Relaxed structures: GaAlP2

A uniaxial stress strained GaAlP2 along [1-100]. Positive strain is tensile. Indices refer to the conventional cell of the ordered crystal (R3m). On the cubic axes of the simpler crystal in which Al and Ga aren't told apart, [1-100] is of the type <211>. The atoms and the rest of the lattice relaxed, so that the only stress is the imposed one.

GaAlP2 (R3m), relaxed in PBE (VASP):
{"group": "R3m", "cell": {"a": 3.893, "c": 19.07}, "sites": [["Al", "3a", 0, 0, 0.5002], ["Ga", "3a", 0, 0, 0.9999], ["P", "3a", 0, 0, 0.3753], ["P", "3a", 0, 0, 0.8746]]}

GaAlP2 (R3m), -3% uniaxial strain along [1-100], relaxed in PBE (VASP):
{"group": "Cm", "cell": {"a": 6.542, "b": 3.933, "c": 6.721, "beta": 108.18}, "sites": [["Al", "2a", 0.4983, 0, 0.4995], ["Ga", "2a", 0.498, 0.5, 0.9987], ["P", "2a", 0.3769, 0, 0.1267], ["P", "2a", 0.3769, 0.5, 0.6251]]}

GaAlP2 (R3m), -1.5% uniaxial strain along [1-100], relaxed in PBE (VASP):
{"group": "Cm", "cell": {"a": 6.643, "b": 3.912, "c": 6.732, "beta": 108.84}, "sites": [["Al", "2a", 0.4992, 0, 0.5], ["Ga", "2a", 0.499, 0.5, 0.9992], ["P", "2a", 0.3757, 0.5, 0.6245], ["P", "2a", 0.3761, 0, 0.1262]]}

GaAlP2 (R3m), +1.5% uniaxial strain along [1-100], relaxed in PBE (VASP):
{"group": "Cm", "cell": {"a": 6.845, "b": 3.877, "c": 6.751, "beta": 110.08}, "sites": [["Al", "2a", 0.0011, 0.5, 0.5011], ["Ga", "2a", 0.0007, 0, 0.0002], ["P", "2a", 0.3737, 0.5, 0.6233], ["P", "2a", 0.3745, 0, 0.1254]]}

GaAlP2 (R3m), +3% uniaxial strain along [1-100], relaxed in PBE (VASP):
{"group": "Cm", "cell": {"a": 6.946, "b": 3.862, "c": 6.758, "beta": 110.65}, "sites": [["Al", "2a", 0.0018, 0.5, 0.5017], ["Ga", "2a", 0.0014, 0, 0.0007], ["P", "2a", 0.3728, 0.5, 0.6226], ["P", "2a", 0.3739, 0, 0.125]]}

GaAlP2 (R3m), +3% uniaxial strain along [1-100], other dimensions held, relaxed in PBE (VASP):
{"group": "Cm", "cell": {"a": 6.946, "b": 3.893, "c": 6.765, "beta": 110.01}, "sites": [["Al", "2a", 0.0018, 0.5, 0.5015], ["Ga", "2a", 0.0012, 0, 0.0006], ["P", "2a", 0.373, 0.5, 0.6227], ["P", "2a", 0.374, 0, 0.1252]]}
